Relaxed structures: MgY2Zn3

In MgY2Zn3, one Y atom in 12 (site 3 of 3) was replaced by Ti, Sr or La. All runs used one cell of 36 atoms, in which the atoms and the lattice relaxed.

MgY2Zn3 (P-3m1), relaxed in r2SCAN:
{"group": "P-3m1", "cell": {"a": 4.876, "c": 12.089}, "sites": [["Mg", "2d", "1/3", "2/3", 0.3368], ["Y", "1a", 0, 0, 0], ["Y", "1b", 0, 0, 0.5], ["Y", "2d", "1/3", "2/3", 0.8208], ["Zn", "2c", 0, 0, 0.2549], ["Zn", "2d", "1/3", "2/3", 0.0853], ["Zn", "2d", "1/3", "2/3", 0.5789]]}

MgY2Zn3 (P-3m1), relaxed in PBEsol:
{"group": "P-3m1", "cell": {"a": 4.824, "c": 11.983}, "sites": [["Mg", "2d", "1/3", "2/3", 0.6632], ["Y", "1a", 0, 0, 0], ["Y", "1b", 0, 0, 0.5], ["Y", "2d", "1/3", "2/3", 0.1788], ["Zn", "2c", 0, 0, 0.2547], ["Zn", "2d", "1/3", "2/3", 0.4206], ["Zn", "2d", "1/3", "2/3", 0.9142]]}

MgY2Zn3 (P-3m1), relaxed in r2SCAN+D3(BJ)-ATM:
{"group": "P-3m1", "cell": {"a": 4.851, "c": 12.027}, "sites": [["Mg", "2d", "1/3", "2/3", 0.6632], ["Y", "1a", 0, 0, 0], ["Y", "1b", 0, 0, 0.5], ["Y", "2d", "1/3", "2/3", 0.1791], ["Zn", "2c", 0, 0, 0.2551], ["Zn", "2d", "1/3", "2/3", 0.4211], ["Zn", "2d", "1/3", "2/3", 0.9143]]}

MgY2Zn3 (P-3m1), relaxed in HSE06:
{"group": "P-3m1", "cell": {"a": 4.915, "c": 12.171}, "sites": [["Mg", "2d", "1/3", "2/3", 0.6634], ["Y", "1a", 0, 0, 0], ["Y", "1b", 0, 0, 0.5], ["Y", "2d", "1/3", "2/3", 0.1783], ["Zn", "2c", 0, 0, 0.2546], ["Zn", "2d", "1/3", "2/3", 0.4209], ["Zn", "2d", "1/3", "2/3", 0.9161]]}

MgY2Zn3 (P-3m1), relaxed in HISS:
{"group": "P-3m1", "cell": {"a": 4.913, "c": 12.161}, "sites": [["Mg", "2d", "1/3", "2/3", 0.3365], ["Y", "1a", 0, 0, 0], ["Y", "1b", 0, 0, 0.5], ["Y", "2d", "1/3", "2/3", 0.8218], ["Zn", "2c", 0, 0, 0.2546], ["Zn", "2d", "1/3", "2/3", 0.0841], ["Zn", "2d", "1/3", "2/3", 0.579]]}

Ti substituting for Y (site 3 of 3) in MgY2Zn3 (P-3m1), 1 in 12, relaxed in r2SCAN:
{"group": "P31m", "cell": {"a": 8.344, "c": 12.094}, "sites": [["Mg", "1a", 0, 0, 0.6496], ["Mg", "2b", "1/3", "2/3", 0.6597], ["Mg", "3c", 0, 0.337, 0.335], ["Ti", "1a", 0, 0, 0.1885], ["Y", "2b", "1/3", "2/3", 0.1803], ["Y", "3c", 0, 0.3089, 0.823], ["Y", "3c", 0, 0.6426, 0.0018], ["Y", "3c", 0, 0.6694, 0.497], ["Zn", "1a", 0, 0, 0.4055], ["Zn", "1a", 0, 0, 0.9673], ["Zn", "2b", "1/3", "2/3", 0.4213], ["Zn", "2b", "1/3", "2/3", 0.8953], ["Zn", "3c", 0, 0.2973, 0.0945], ["Zn", "3c", 0, 0.3397, 0.5803], ["Zn", "3c", 0, 0.6448, 0.7441], ["Zn", "3c", 0, 0.6901, 0.2496]]}

Ti substituting for Y (site 3 of 3) in MgY2Zn3 (P-3m1), 1 in 12, relaxed in PBEsol:
{"group": "P31m", "cell": {"a": 8.269, "c": 11.966}, "sites": [["Mg", "1a", 0, 0, 0.6531], ["Mg", "2b", "1/3", "2/3", 0.6602], ["Mg", "3c", 0, 0.3375, 0.3348], ["Ti", "1a", 0, 0, 0.1872], ["Y", "2b", "1/3", "2/3", 0.1788], ["Y", "3c", 0, 0.3131, 0.8236], ["Y", "3c", 0, 0.6451, 0.0016], ["Y", "3c", 0, 0.6688, 0.4971], ["Zn", "1a", 0, 0, 0.4063], ["Zn", "1a", 0, 0, 0.9633], ["Zn", "2b", "1/3", "2/3", 0.4203], ["Zn", "2b", "1/3", "2/3", 0.8983], ["Zn", "3c", 0, 0.2995, 0.0937], ["Zn", "3c", 0, 0.3382, 0.5806], ["Zn", "3c", 0, 0.6488, 0.7442], ["Zn", "3c", 0, 0.6888, 0.2494]]}

Ti substituting for Y (site 3 of 3) in MgY2Zn3 (P-3m1), 1 in 12, relaxed in r2SCAN+D3(BJ)-ATM:
{"group": "P31m", "cell": {"a": 8.301, "c": 12.033}, "sites": [["Mg", "1a", 0, 0, 0.65], ["Mg", "2b", "1/3", "2/3", 0.6595], ["Mg", "3c", 0, 0.3372, 0.335], ["Ti", "1a", 0, 0, 0.189], ["Y", "2b", "1/3", "2/3", 0.18], ["Y", "3c", 0, 0.3088, 0.8231], ["Y", "3c", 0, 0.6424, 0.0018], ["Y", "3c", 0, 0.6695, 0.497], ["Zn", "1a", 0, 0, 0.4061], ["Zn", "1a", 0, 0, 0.9673], ["Zn", "2b", "1/3", "2/3", 0.4211], ["Zn", "2b", "1/3", "2/3", 0.8949], ["Zn", "3c", 0, 0.2973, 0.0947], ["Zn", "3c", 0, 0.3398, 0.5804], ["Zn", "3c", 0, 0.6447, 0.7438], ["Zn", "3c", 0, 0.6896, 0.2499]]}

Ti substituting for Y (site 3 of 3) in MgY2Zn3 (P-3m1), 1 in 12, relaxed in HSE06:
{"group": "P31m", "cell": {"a": 8.421, "c": 12.142}, "sites": [["Mg", "1a", 0, 0, 0.6526], ["Mg", "2b", "1/3", "2/3", 0.6609], ["Mg", "3c", 0, 0.3375, 0.3348], ["Ti", "1a", 0, 0, 0.1834], ["Y", "2b", "1/3", "2/3", 0.1794], ["Y", "3c", 0, 0.3139, 0.8234], ["Y", "3c", 0, 0.6457, 0.002], ["Y", "3c", 0, 0.6694, 0.4976], ["Zn", "1a", 0, 0, 0.4035], ["Zn", "1a", 0, 0, 0.9597], ["Zn", "2b", "1/3", "2/3", 0.4216], ["Zn", "2b", "1/3", "2/3", 0.9009], ["Zn", "3c", 0, 0.3011, 0.0929], ["Zn", "3c", 0, 0.3388, 0.5801], ["Zn", "3c", 0, 0.6494, 0.7447], ["Zn", "3c", 0, 0.691, 0.2496]]}

Ti substituting for Y (site 3 of 3) in MgY2Zn3 (P-3m1), 1 in 12, relaxed in HISS:
{"group": "P31m", "cell": {"a": 8.408, "c": 12.139}, "sites": [["Mg", "1a", 0, 0, 0.651], ["Mg", "2b", "1/3", "2/3", 0.6604], ["Mg", "3c", 0, 0.3383, 0.3349], ["Ti", "1a", 0, 0, 0.1847], ["Y", "2b", "1/3", "2/3", 0.1794], ["Y", "3c", 0, 0.311, 0.8236], ["Y", "3c", 0, 0.6437, 0.0021], ["Y", "3c", 0, 0.6703, 0.4976], ["Zn", "1a", 0, 0, 0.403], ["Zn", "1a", 0, 0, 0.9629], ["Zn", "2b", "1/3", "2/3", 0.4221], ["Zn", "2b", "1/3", "2/3", 0.8981], ["Zn", "3c", 0, 0.2983, 0.0934], ["Zn", "3c", 0, 0.3405, 0.5802], ["Zn", "3c", 0, 0.6461, 0.7448], ["Zn", "3c", 0, 0.6921, 0.2497]]}

Sr substituting for Y (site 3 of 3) in MgY2Zn3 (P-3m1), 1 in 12, relaxed in r2SCAN:
{"group": "P31m", "cell": {"a": 8.484, "c": 12.145}, "sites": [["Mg", "1a", 0, 0, 0.6629], ["Mg", "2b", "1/3", "2/3", 0.663], ["Mg", "3c", 0, 0.3314, 0.339], ["Sr", "1a", 0, 0, 0.178], ["Y", "2b", "1/3", "2/3", 0.1793], ["Y", "3c", 0, 0.3429, 0.8204], ["Y", "3c", 0, 0.6633, 0.5012], ["Y", "3c", 0, 0.6803, 0.9988], ["Zn", "1a", 0, 0, 0.4303], ["Zn", "1a", 0, 0, 0.8943], ["Zn", "2b", "1/3", "2/3", 0.4199], ["Zn", "2b", "1/3", "2/3", 0.9235], ["Zn", "3c", 0, 0.328, 0.5791], ["Zn", "3c", 0, 0.3518, 0.0791], ["Zn", "3c", 0, 0.6531, 0.2577], ["Zn", "3c", 0, 0.6766, 0.7458]]}

Sr substituting for Y (site 3 of 3) in MgY2Zn3 (P-3m1), 1 in 12, relaxed in PBEsol:
{"group": "P31m", "cell": {"a": 8.396, "c": 12.03}, "sites": [["Mg", "1a", 0, 0, 0.6629], ["Mg", "2b", "1/3", "2/3", 0.6634], ["Mg", "3c", 0, 0.3311, 0.3387], ["Sr", "1a", 0, 0, 0.1767], ["Y", "2b", "1/3", "2/3", 0.179], ["Y", "3c", 0, 0.3409, 0.8207], ["Y", "3c", 0, 0.6642, 0.5013], ["Y", "3c", 0, 0.6782, 0.9989], ["Zn", "1a", 0, 0, 0.4288], ["Zn", "1a", 0, 0, 0.8964], ["Zn", "2b", "1/3", "2/3", 0.4199], ["Zn", "2b", "1/3", "2/3", 0.9214], ["Zn", "3c", 0, 0.3295, 0.5793], ["Zn", "3c", 0, 0.3504, 0.08], ["Zn", "3c", 0, 0.6541, 0.2576], ["Zn", "3c", 0, 0.6744, 0.7461]]}

Sr substituting for Y (site 3 of 3) in MgY2Zn3 (P-3m1), 1 in 12, relaxed in r2SCAN+D3(BJ)-ATM:
{"group": "P31m", "cell": {"a": 8.438, "c": 12.08}, "sites": [["Mg", "1a", 0, 0, 0.6623], ["Mg", "2b", "1/3", "2/3", 0.6632], ["Mg", "3c", 0, 0.3311, 0.3387], ["Sr", "1a", 0, 0, 0.1774], ["Y", "2b", "1/3", "2/3", 0.1795], ["Y", "3c", 0, 0.3432, 0.8205], ["Y", "3c", 0, 0.6633, 0.5012], ["Y", "3c", 0, 0.6808, 0.9989], ["Zn", "1a", 0, 0, 0.4297], ["Zn", "1a", 0, 0, 0.8933], ["Zn", "2b", "1/3", "2/3", 0.4201], ["Zn", "2b", "1/3", "2/3", 0.9235], ["Zn", "3c", 0, 0.3281, 0.579], ["Zn", "3c", 0, 0.3522, 0.0797], ["Zn", "3c", 0, 0.6536, 0.2579], ["Zn", "3c", 0, 0.677, 0.7456]]}

Sr substituting for Y (site 3 of 3) in MgY2Zn3 (P-3m1), 1 in 12, relaxed in HSE06:
{"group": "P31m", "cell": {"a": 8.553, "c": 12.227}, "sites": [["Mg", "1a", 0, 0, 0.6641], ["Mg", "2b", "1/3", "2/3", 0.6633], ["Mg", "3c", 0, 0.3316, 0.339], ["Sr", "1a", 0, 0, 0.1779], ["Y", "2b", "1/3", "2/3", 0.1781], ["Y", "3c", 0, 0.341, 0.8211], ["Y", "3c", 0, 0.6639, 0.5013], ["Y", "3c", 0, 0.678, 0.9986], ["Zn", "1a", 0, 0, 0.4302], ["Zn", "1a", 0, 0, 0.8988], ["Zn", "2b", "1/3", "2/3", 0.4196], ["Zn", "2b", "1/3", "2/3", 0.9224], ["Zn", "3c", 0, 0.3289, 0.5793], ["Zn", "3c", 0, 0.3495, 0.0781], ["Zn", "3c", 0, 0.6536, 0.2574], ["Zn", "3c", 0, 0.6744, 0.746]]}

Sr substituting for Y (site 3 of 3) in MgY2Zn3 (P-3m1), 1 in 12, relaxed in HISS:
{"group": "P31m", "cell": {"a": 8.547, "c": 12.217}, "sites": [["Mg", "1a", 0, 0, 0.6636], ["Mg", "2b", "1/3", "2/3", 0.6632], ["Mg", "3c", 0, 0.3312, 0.3388], ["Sr", "1a", 0, 0, 0.1778], ["Y", "2b", "1/3", "2/3", 0.1782], ["Y", "3c", 0, 0.3422, 0.8214], ["Y", "3c", 0, 0.6631, 0.5012], ["Y", "3c", 0, 0.6793, 0.9987], ["Zn", "1a", 0, 0, 0.4304], ["Zn", "1a", 0, 0, 0.8969], ["Zn", "2b", "1/3", "2/3", 0.4193], ["Zn", "2b", "1/3", "2/3", 0.9237], ["Zn", "3c", 0, 0.3277, 0.5793], ["Zn", "3c", 0, 0.3505, 0.078], ["Zn", "3c", 0, 0.6534, 0.2574], ["Zn", "3c", 0, 0.6761, 0.7458]]}

La substituting for Y (site 3 of 3) in MgY2Zn3 (P-3m1), 1 in 12, relaxed in r2SCAN:
{"group": "P31m", "cell": {"a": 8.471, "c": 12.147}, "sites": [["La", "1a", 0, 0, 0.1769], ["Mg", "1a", 0, 0, 0.6616], ["Mg", "2b", "1/3", "2/3", 0.6637], ["Mg", "3c", 0, 0.3326, 0.3389], ["Y", "2b", "1/3", "2/3", 0.1799], ["Y", "3c", 0, 0.3403, 0.8211], ["Y", "3c", 0, 0.6649, 0.5006], ["Y", "3c", 0, 0.6776, 0.9989], ["Zn", "1a", 0, 0, 0.4258], ["Zn", "1a", 0, 0, 0.8954], ["Zn", "2b", "1/3", "2/3", 0.421], ["Zn", "2b", "1/3", "2/3", 0.9224], ["Zn", "3c", 0, 0.3312, 0.5795], ["Zn", "3c", 0, 0.3483, 0.0802], ["Zn", "3c", 0, 0.6578, 0.2576], ["Zn", "3c", 0, 0.6737, 0.7454]]}

La substituting for Y (site 3 of 3) in MgY2Zn3 (P-3m1), 1 in 12, relaxed in PBEsol:
{"group": "P31m", "cell": {"a": 8.383, "c": 12.025}, "sites": [["La", "1a", 0, 0, 0.1756], ["Mg", "1a", 0, 0, 0.6616], ["Mg", "2b", "1/3", "2/3", 0.6641], ["Mg", "3c", 0, 0.3322, 0.3383], ["Y", "2b", "1/3", "2/3", 0.1796], ["Y", "3c", 0, 0.3386, 0.8215], ["Y", "3c", 0, 0.6655, 0.5007], ["Y", "3c", 0, 0.6763, 0.9991], ["Zn", "1a", 0, 0, 0.4244], ["Zn", "1a", 0, 0, 0.8973], ["Zn", "2b", "1/3", "2/3", 0.4211], ["Zn", "2b", "1/3", "2/3", 0.9209], ["Zn", "3c", 0, 0.3323, 0.5798], ["Zn", "3c", 0, 0.3476, 0.0809], ["Zn", "3c", 0, 0.6586, 0.2572], ["Zn", "3c", 0, 0.6718, 0.7458]]}

La substituting for Y (site 3 of 3) in MgY2Zn3 (P-3m1), 1 in 12, relaxed in r2SCAN+D3(BJ)-ATM:
{"group": "P31m", "cell": {"a": 8.425, "c": 12.083}, "sites": [["La", "1a", 0, 0, 0.1762], ["Mg", "1a", 0, 0, 0.661], ["Mg", "2b", "1/3", "2/3", 0.6639], ["Mg", "3c", 0, 0.3323, 0.3387], ["Y", "2b", "1/3", "2/3", 0.1801], ["Y", "3c", 0, 0.3409, 0.8212], ["Y", "3c", 0, 0.6648, 0.5006], ["Y", "3c", 0, 0.6786, 0.999], ["Zn", "1a", 0, 0, 0.4253], ["Zn", "1a", 0, 0, 0.8939], ["Zn", "2b", "1/3", "2/3", 0.4212], ["Zn", "2b", "1/3", "2/3", 0.9227], ["Zn", "3c", 0, 0.3312, 0.5795], ["Zn", "3c", 0, 0.3492, 0.0806], ["Zn", "3c", 0, 0.6579, 0.2578], ["Zn", "3c", 0, 0.6743, 0.7452]]}

La substituting for Y (site 3 of 3) in MgY2Zn3 (P-3m1), 1 in 12, relaxed in HSE06:
{"group": "P31m", "cell": {"a": 8.541, "c": 12.22}, "sites": [["La", "1a", 0, 0, 0.1777], ["Mg", "1a", 0, 0, 0.6633], ["Mg", "2b", "1/3", "2/3", 0.6639], ["Mg", "3c", 0, 0.3327, 0.3386], ["Y", "2b", "1/3", "2/3", 0.1786], ["Y", "3c", 0, 0.3377, 0.8218], ["Y", "3c", 0, 0.6651, 0.5005], ["Y", "3c", 0, 0.6739, 0.9986], ["Zn", "1a", 0, 0, 0.4264], ["Zn", "1a", 0, 0, 0.9017], ["Zn", "2b", "1/3", "2/3", 0.4206], ["Zn", "2b", "1/3", "2/3", 0.921], ["Zn", "3c", 0, 0.3317, 0.5795], ["Zn", "3c", 0, 0.3451, 0.0793], ["Zn", "3c", 0, 0.658, 0.2571], ["Zn", "3c", 0, 0.671, 0.7456]]}

La substituting for Y (site 3 of 3) in MgY2Zn3 (P-3m1), 1 in 12, relaxed in HISS:
{"group": "P31m", "cell": {"a": 8.536, "c": 12.214}, "sites": [["La", "1a", 0, 0, 0.1778], ["Mg", "1a", 0, 0, 0.6631], ["Mg", "2b", "1/3", "2/3", 0.6638], ["Mg", "3c", 0, 0.3327, 0.3387], ["Y", "2b", "1/3", "2/3", 0.1785], ["Y", "3c", 0, 0.3388, 0.8219], ["Y", "3c", 0, 0.6647, 0.5004], ["Y", "3c", 0, 0.6747, 0.9986], ["Zn", "1a", 0, 0, 0.427], ["Zn", "1a", 0, 0, 0.9003], ["Zn", "2b", "1/3", "2/3", 0.4204], ["Zn", "2b", "1/3", "2/3", 0.9218], ["Zn", "3c", 0, 0.3309, 0.5795], ["Zn", "3c", 0, 0.3459, 0.0792], ["Zn", "3c", 0, 0.6574, 0.2572], ["Zn", "3c", 0, 0.6723, 0.7454]]}
